Relaxed structures: ScBi2AlO6

One point defect at a time was put into ScBi2AlO6: Al vacancy; Li interstitial. The perfect cell has 40 atoms. Its lattice was held, and the atoms relaxed.

A neutral Al vacancy in ScBi2AlO6 (R3), 40-atom cell, spin-polarized, relaxed in PBEsol:
{"group": "R3", "cell": {"a": 11.079, "c": 13.807}, "sites": [["Al", "9b", 0.1621, 0.338, 0.0486], ["Bi", "3a", 0, 0, 0.0002], ["Bi", "3a", 0, 0, 0.5181], ["Bi", "9b", 0.1688, 0.825, 0.3261], ["Bi", "9b", 0.1691, 0.3404, 0.8252], ["O", "9b", 0.012, 0.3017, 0.4434], ["O", "9b", 0.0129, 0.721, 0.9671], ["O", "9b", 0.018, 0.22, 0.9522], ["O", "9b", 0.0297, 0.1597, 0.6157], ["O", "9b", 0.0617, 0.8905, 0.1205], ["O", "9b", 0.1549, 0.6807, 0.1281], ["O", "9b", 0.1704, 0.7043, 0.4491], ["O", "9b", 0.1816, 0.0566, 0.2926], ["Sc", "3a", 0, 0, 0.2265], ["Sc", "9b", 0.1674, 0.828, 0.5536]]}

A neutral Li interstitial in ScBi2AlO6 (R3), 40-atom cell, relaxed in PBEsol:
41
Lattice="0 6.3963 4.6022 -5.5394 -3.1982 4.6022 5.5394 -3.1982 4.6022" pbc="T T T"
Bi 0.044 -0.037 0.061
Bi 2.828 -1.576 2.403
Bi -2.733 -1.584 2.476
O -0.28 -1.546 2.933
O 1.54 0.66 2.983
O -1.196 1.18 3.071
Al 0.056 0.041 3.977
Bi 0.038 -3.108 4.681
O 1.323 4.266 5.044
O -2.514 -3.331 5.14
O 1.17 -1.069 5.09
O -1.417 -0.5 5.15
O -4.462 -0.968 5.152
O 4.102 -0.415 5.216
O 3.251 -3.335 5.279
O -1.696 3.729 5.265
O 0.383 1.409 5.351
Sc -2.863 -1.63 6.058
Sc 2.736 -1.584 6.181
Sc 0.019 3.246 6.164
Li 1.751 1.246 6.597
Bi 5.452 0.012 7.005
Bi -0.418 -0.008 7.083
O -1.252 -2.273 7.472
O -2.777 0.034 7.487
O -3.954 2.671 7.508
O -0.362 -4.844 7.62
O 1.574 -2.708 7.562
O 4.373 2.079 7.641
O -1.162 2.15 7.624
O 1.639 2.729 7.637
O 2.499 0.03 7.655
Al 0.021 -3.222 8.518
Al -2.76 1.638 8.532
Al 2.842 1.632 8.693
Bi -2.592 -1.566 9.082
Bi 2.726 -1.562 9.263
O 0.252 -1.662 9.669
O -1.666 0.632 9.845
O 1.358 1.271 9.863
Sc 0.043 0.021 10.763
